Relaxed structures: BaAuSn

In BaAuSn, one Sn atom in 8 was replaced by Pb or Bi. All runs used one cell of 24 atoms, in which the atoms and the lattice relaxed.

BaAuSn (P63/mmc), relaxed in r2SCAN:
{"group": "P6_3/mmc", "cell": {"a": 4.716, "c": 10.013}, "sites": [["Au", "2c", "1/3", "2/3", 0.25], ["Ba", "2a", 0, 0, 0], ["Sn", "2d", "1/3", "2/3", 0.75]]}

Pb substituting for Sn in BaAuSn (P63/mmc), 1 in 8, relaxed in r2SCAN:
{"group": "P-6m2", "cell": {"a": 9.471, "c": 9.984}, "sites": [["Au", "1a", 0, 0, 0], ["Au", "1f", "2/3", "1/3", 0.5], ["Au", "3j", 0.0003, 0.5002, 0], ["Au", "3k", 0.1721, 0.3441, 0.5], ["Ba", "2h", "1/3", "2/3", 0.25], ["Ba", "6n", 0.3342, 0.1671, 0.2489], ["Pb", "1b", 0, 0, 0.5], ["Sn", "1e", "2/3", "1/3", 0], ["Sn", "3j", 0.1666, 0.3332, 0], ["Sn", "3k", 0.5019, 0.0037, 0.5]]}

Pb substituting for Sn in BaAuSn (P63/mmc), 1 in 8, relaxed in PBEsol:
{"group": "P-6m2", "cell": {"a": 9.422, "c": 9.673}, "sites": [["Au", "1a", 0, 0, 0], ["Au", "1f", "2/3", "1/3", 0.5], ["Au", "3j", 0.0004, 0.5002, 0], ["Au", "3k", 0.1716, 0.3433, 0.5], ["Ba", "2h", "1/3", "2/3", 0.2502], ["Ba", "6n", 0.3346, 0.1673, 0.2489], ["Pb", "1b", 0, 0, 0.5], ["Sn", "1e", "2/3", "1/3", 0], ["Sn", "3j", 0.1666, 0.3331, 0], ["Sn", "3k", 0.5017, 0.0034, 0.5]]}

Bi substituting for Sn in BaAuSn (P63/mmc), 1 in 8, relaxed in r2SCAN:
{"group": "P-6m2", "cell": {"a": 9.496, "c": 9.927}, "sites": [["Au", "1a", 0, 0, 0], ["Au", "1f", "2/3", "1/3", 0.5], ["Au", "3j", 0.5001, 0.0002, 0], ["Au", "3k", 0.1729, 0.3458, 0.5], ["Ba", "2h", "1/3", "2/3", 0.2492], ["Ba", "6n", 0.3328, 0.1664, 0.2484], ["Bi", "1b", 0, 0, 0.5], ["Sn", "1e", "2/3", "1/3", 0], ["Sn", "3j", 0.1666, 0.3332, 0], ["Sn", "3k", 0.5015, 0.003, 0.5]]}

Bi substituting for Sn in BaAuSn (P63/mmc), 1 in 8, relaxed in PBEsol:
{"group": "P-6m2", "cell": {"a": 9.444, "c": 9.617}, "sites": [["Au", "1a", 0, 0, 0], ["Au", "1f", "2/3", "1/3", 0.5], ["Au", "3j", 0.5002, 0.0005, 0], ["Au", "3k", 0.1725, 0.345, 0.5], ["Ba", "2h", "1/3", "2/3", 0.25], ["Ba", "6n", 0.3317, 0.1659, 0.2483], ["Bi", "1b", 0, 0, 0.5], ["Sn", "1e", "2/3", "1/3", 0], ["Sn", "3j", 0.1668, 0.3337, 0], ["Sn", "3k", 0.5016, 0.0032, 0.5]]}
